Relaxed structures: La2Ru2GeSi

In La2Ru2GeSi, every Ru atom was replaced by Cu or Ir. Each began in the structure of La2Ru2GeSi, and the atoms and the lattice relaxed within its symmetry.

La2Ru2GeSi (P4mm), relaxed in optB88-vdW (SIESTA):
{"group": "P4mm", "cell": {"a": 4.33, "c": 7.063}, "sites": [["Ge", "1a", 0, 0, 0.4983], ["La", "1a", 0, 0, 0.0014], ["La", "1b", 0.5, 0.5, 0.3725], ["Ru", "2c", 0, 0.5, 0.6906], ["Si", "1b", 0.5, 0.5, 0.8595]]}

La2Cu2GeSi (P4mm), relaxed in PBEsol (our DFT code):
{"group": "P4mm", "cell": {"a": 4.269, "c": 6.782}, "sites": [["Cu", "2c", 0, 0.5, 0.6905], ["Ge", "1a", 0, 0, 0.4811], ["La", "1a", 0, 0, 0.9958], ["La", "1b", 0.5, 0.5, 0.3749], ["Si", "1b", 0.5, 0.5, 0.88]]}

La2Cu2GeSi (P4mm), relaxed in r2SCAN+SOC (our DFT code):
{"group": "P4mm", "cell": {"a": 4.341, "c": 6.846}, "sites": [["Cu", "2c", 0, 0.5, 0.6912], ["Ge", "1a", 0, 0, 0.4786], ["La", "1a", 0, 0, 0.9884], ["La", "1b", 0.5, 0.5, 0.3829], ["Si", "1b", 0.5, 0.5, 0.8805]]}

La2Cu2GeSi (P4mm), relaxed in optB88-vdW (SIESTA):
{"group": "P4mm", "cell": {"a": 4.356, "c": 6.871}, "sites": [["Cu", "2c", 0, 0.5, 0.6912], ["Ge", "1a", 0, 0, 0.4713], ["La", "1a", 0, 0, 0.992], ["La", "1b", 0.5, 0.5, 0.3796], ["Si", "1b", 0.5, 0.5, 0.8874]]}

La2Ir2GeSi (P4mm), relaxed in PBEsol (our DFT code):
{"group": "P4mm", "cell": {"a": 4.12, "c": 7.407}, "sites": [["Ge", "1a", 0, 0, 0.4913], ["Ir", "2c", 0, 0.5, 0.6915], ["La", "1a", 0, 0, 0.0075], ["La", "1b", 0.5, 0.5, 0.3639], ["Si", "1b", 0.5, 0.5, 0.8672]]}

La2Ir2GeSi (P4mm), relaxed in r2SCAN+SOC (our DFT code):
{"group": "P4mm", "cell": {"a": 4.141, "c": 7.757}, "sites": [["Ge", "1a", 0, 0, 0.5014], ["Ir", "2c", 0, 0.5, 0.6911], ["La", "1a", 0, 0, 0.9964], ["La", "1b", 0.5, 0.5, 0.3752], ["Si", "1b", 0.5, 0.5, 0.8577]]}

La2Ir2GeSi (P4mm), relaxed in optB88-vdW (SIESTA):
{"group": "P4mm", "cell": {"a": 4.211, "c": 7.395}, "sites": [["Ge", "1a", 0, 0, 0.4846], ["Ir", "2c", 0, 0.5, 0.6924], ["La", "1a", 0, 0, 0.0065], ["La", "1b", 0.5, 0.5, 0.3656], ["Si", "1b", 0.5, 0.5, 0.8714]]}

La2Cu2GeSi (P4mm), held on the lattice of La2Ru2GeSi, relaxed in r2SCAN (our DFT code):
{"group": "P4mm", "cell": {"a": 4.29, "c": 7.138}, "sites": [["Cu", "2c", 0, 0.5, 0.6911], ["Ge", "1a", 0, 0, 0.4828], ["La", "1a", 0, 0, 0.987], ["La", "1b", 0.5, 0.5, 0.385], ["Si", "1b", 0.5, 0.5, 0.8757]]}

La2Cu2GeSi (P4mm), held on the lattice of La2Ru2GeSi, relaxed in PBEsol (our DFT code):
{"group": "P4mm", "cell": {"a": 4.247, "c": 7.011}, "sites": [["Cu", "2c", 0, 0.5, 0.6905], ["Ge", "1a", 0, 0, 0.4834], ["La", "1a", 0, 0, 0.9929], ["La", "1b", 0.5, 0.5, 0.3784], ["Si", "1b", 0.5, 0.5, 0.877]]}

La2Cu2GeSi (P4mm), held on the lattice of La2Ru2GeSi, relaxed in r2SCAN+SOC (our DFT code):
{"group": "P4mm", "cell": {"a": 4.289, "c": 7.136}, "sites": [["Cu", "2c", 0, 0.5, 0.6912], ["Ge", "1a", 0, 0, 0.4826], ["La", "1a", 0, 0, 0.9868], ["La", "1b", 0.5, 0.5, 0.3852], ["Si", "1b", 0.5, 0.5, 0.8758]]}

La2Cu2GeSi (P4mm), held on the lattice of La2Ru2GeSi, relaxed in optB88-vdW (SIESTA):
{"group": "P4mm", "cell": {"a": 4.33, "c": 7.062}, "sites": [["Cu", "2c", 0, 0.5, 0.6914], ["Ge", "1a", 0, 0, 0.4725], ["La", "1a", 0, 0, 0.992], ["La", "1b", 0.5, 0.5, 0.3801], ["Si", "1b", 0.5, 0.5, 0.8853]]}
